Relaxed structures: TiW

The Ti and W atoms of TiW were arranged in different patterns on the sites that they share. All patterns used one cell of 8 atoms, and the atoms and the lattice relaxed.

TiW (I41/amd), relaxed in r2SCAN (VASP):
{"group": "I4_1/amd", "origin": 2, "cell": {"a": 4.5, "c": 6.358}, "sites": [["Ti", "4b", 0, 0.25, 0.375], ["W", "4a", 0, 0.25, 0.875]]}

TiW (I41/amd), relaxed in PBEsol (GPAW):
{"group": "I4_1/amd", "origin": 2, "cell": {"a": 4.46, "c": 6.306}, "sites": [["Ti", "4b", 0, 0.25, 0.375], ["W", "4a", 0, 0.25, 0.875]]}

TiW (P4/mmm), relaxed in r2SCAN (VASP):
{"group": "P4/mmm", "cell": {"a": 3.17, "c": 3.166}, "sites": [["Ti", "1d", 0.5, 0.5, 0.5], ["W", "1a", 0, 0, 0]]}

TiW (P4/mmm), relaxed in PBEsol (GPAW):
{"group": "P4/mmm", "cell": {"a": 3.143, "c": 3.141}, "sites": [["Ti", "1d", 0.5, 0.5, 0.5], ["W", "1a", 0, 0, 0]]}

TiW (P42/mmc), relaxed in r2SCAN (VASP):
{"group": "P4_2/mmc", "cell": {"a": 4.5, "c": 6.355}, "sites": [["Ti", "2c", 0, 0.5, 0], ["Ti", "2e", 0, 0, 0.25], ["W", "2d", 0, 0.5, 0.5], ["W", "2f", 0.5, 0.5, 0.25]]}

TiW (P42/mmc), relaxed in PBEsol (GPAW):
{"group": "P4_2/mmc", "cell": {"a": 4.462, "c": 6.296}, "sites": [["Ti", "2c", 0, 0.5, 0], ["Ti", "2e", 0, 0, 0.25], ["W", "2d", 0, 0.5, 0.5], ["W", "2f", 0.5, 0.5, 0.25]]}

TiW (Cmmm), relaxed in r2SCAN (VASP):
{"group": "Cmmm", "cell": {"a": 3.173, "b": 4.528, "c": 4.47}, "sites": [["Ti", "2a", 0, 0, 0], ["W", "2c", 0, 0.5, 0.5]]}
